Relaxed structures: VRu

Biaxial strain was applied to VRu in the (110) plane. Positive strain is tensile. The atoms and the rest of the lattice relaxed, so that the only stress is the imposed one.

VRu (Pm-3m), -1.5% biaxial strain in the (110) plane, relaxed in r2SCAN (our DFT code):
{"group": "Cmmm", "cell": {"a": 4.16, "b": 4.294, "c": 2.941}, "sites": [["Ru", "2c", 0, 0.5, 0.5], ["V", "2a", 0, 0, 0]]}

VRu (Pm-3m), -1.5% biaxial strain in the (110) plane, relaxed in PBEsol (our DFT code):
{"group": "Cmmm", "cell": {"a": 4.138, "b": 4.272, "c": 2.926}, "sites": [["Ru", "2c", 0, 0.5, 0.5], ["V", "2a", 0, 0, 0]]}

VRu (Pm-3m), -1.5% biaxial strain in the (110) plane, relaxed in rev-vdW-DF2 (VASP):
{"group": "Cmmm", "cell": {"a": 4.161, "b": 4.297, "c": 2.942}, "sites": [["Ru", "2c", 0, 0.5, 0.5], ["V", "2a", 0, 0, 0]]}

VRu (Pm-3m), -1.5% biaxial strain in the (110) plane, relaxed in r2SCAN+rVV10 (VASP):
{"group": "Cmmm", "cell": {"a": 4.155, "b": 4.289, "c": 2.938}, "sites": [["Ru", "2c", 0, 0.5, 0.5], ["V", "2a", 0, 0, 0]]}

VRu (Pm-3m), -1.5% biaxial strain in the (110) plane, relaxed in TM (VASP):
{"group": "Cmmm", "cell": {"a": 4.163, "b": 4.294, "c": 2.944}, "sites": [["Ru", "2c", 0, 0.5, 0.5], ["V", "2a", 0, 0, 0]]}

VRu (Pm-3m), -1.5% biaxial strain in the (110) plane, relaxed in HSE06 (our DFT code):
{"group": "Cmmm", "cell": {"a": 4.136, "b": 4.3, "c": 2.925}, "sites": [["Ru", "2c", 0, 0.5, 0.5], ["V", "2a", 0, 0, 0]]}

VRu (Pm-3m), -1.5% biaxial strain in the (110) plane, relaxed in LDA (SIESTA):
{"group": "Cmmm", "cell": {"a": 4.119, "b": 4.252, "c": 2.913}, "sites": [["Ru", "2c", 0, 0.5, 0.5], ["V", "2a", 0, 0, 0]]}

VRu (Pm-3m), +1.5% biaxial strain in the (110) plane, relaxed in r2SCAN (our DFT code):
{"group": "Cmmm", "cell": {"a": 4.16, "b": 4.286, "c": 3.031}, "sites": [["Ru", "2c", 0, 0.5, 0.5], ["V", "2a", 0, 0, 0]]}

VRu (Pm-3m), +1.5% biaxial strain in the (110) plane, relaxed in PBEsol (our DFT code):
{"group": "Cmmm", "cell": {"a": 4.139, "b": 4.264, "c": 3.015}, "sites": [["Ru", "2c", 0, 0.5, 0.5], ["V", "2a", 0, 0, 0]]}

VRu (Pm-3m), +1.5% biaxial strain in the (110) plane, relaxed in rev-vdW-DF2 (VASP):
{"group": "Cmmm", "cell": {"a": 4.161, "b": 4.288, "c": 3.032}, "sites": [["Ru", "2c", 0, 0.5, 0.5], ["V", "2a", 0, 0, 0]]}

VRu (Pm-3m), +1.5% biaxial strain in the (110) plane, relaxed in r2SCAN+rVV10 (VASP):
{"group": "Cmmm", "cell": {"a": 4.155, "b": 4.282, "c": 3.028}, "sites": [["Ru", "2c", 0, 0.5, 0.5], ["V", "2a", 0, 0, 0]]}

VRu (Pm-3m), +1.5% biaxial strain in the (110) plane, relaxed in TM (VASP):
{"group": "Cmmm", "cell": {"a": 4.162, "b": 4.29, "c": 3.034}, "sites": [["Ru", "2c", 0, 0.5, 0.5], ["V", "2a", 0, 0, 0]]}

VRu (Pm-3m), +1.5% biaxial strain in the (110) plane, relaxed in HSE06 (our DFT code):
{"group": "Cmmm", "cell": {"a": 4.121, "b": 4.262, "c": 3.014}, "sites": [["Ru", "2c", 0, 0.5, 0.5], ["V", "2a", 0, 0, 0]]}

VRu (Pm-3m), +1.5% biaxial strain in the (110) plane, relaxed in LDA (SIESTA):
{"group": "Cmmm", "cell": {"a": 4.119, "b": 4.245, "c": 3.002}, "sites": [["Ru", "2c", 0, 0.5, 0.5], ["V", "2a", 0, 0, 0]]}

VRu (Pm-3m), +3% biaxial strain in the (110) plane, relaxed in r2SCAN+rVV10 (VASP):
{"group": "Cmmm", "cell": {"a": 4.093, "b": 4.345, "c": 3.072}, "sites": [["Ru", "2c", 0, 0.5, 0.5], ["V", "2a", 0, 0, 0]]}

VRu (Pm-3m), +3% biaxial strain in the (110) plane, relaxed in TM (VASP):
{"group": "Cmmm", "cell": {"a": 4.101, "b": 4.354, "c": 3.079}, "sites": [["Ru", "2c", 0, 0.5, 0.5], ["V", "2a", 0, 0, 0]]}

VRu (Pm-3m), +3% biaxial strain in the (110) plane, relaxed in LDA (SIESTA):
{"group": "Cmmm", "cell": {"a": 4.052, "b": 4.308, "c": 3.046}, "sites": [["Ru", "2c", 0, 0.5, 0.5], ["V", "2a", 0, 0, 0]]}

VRu (Pm-3m), +3% biaxial strain in the (110) plane, other dimensions held, relaxed in r2SCAN+rVV10 (VASP):
{"group": "Cmmm", "cell": {"a": 4.218, "b": 4.345, "c": 3.072}, "sites": [["Ru", "2c", 0, 0.5, 0.5], ["V", "2a", 0, 0, 0]]}

VRu (Pm-3m), +3% biaxial strain in the (110) plane, other dimensions held, relaxed in TM (VASP):
{"group": "Cmmm", "cell": {"a": 4.227, "b": 4.354, "c": 3.079}, "sites": [["Ru", "2c", 0, 0.5, 0.5], ["V", "2a", 0, 0, 0]]}

VRu (Pm-3m), +3% biaxial strain in the (110) plane, other dimensions held, relaxed in LDA (SIESTA):
{"group": "Cmmm", "cell": {"a": 4.182, "b": 4.308, "c": 3.046}, "sites": [["Ru", "2c", 0, 0.5, 0.5], ["V", "2a", 0, 0, 0]]}
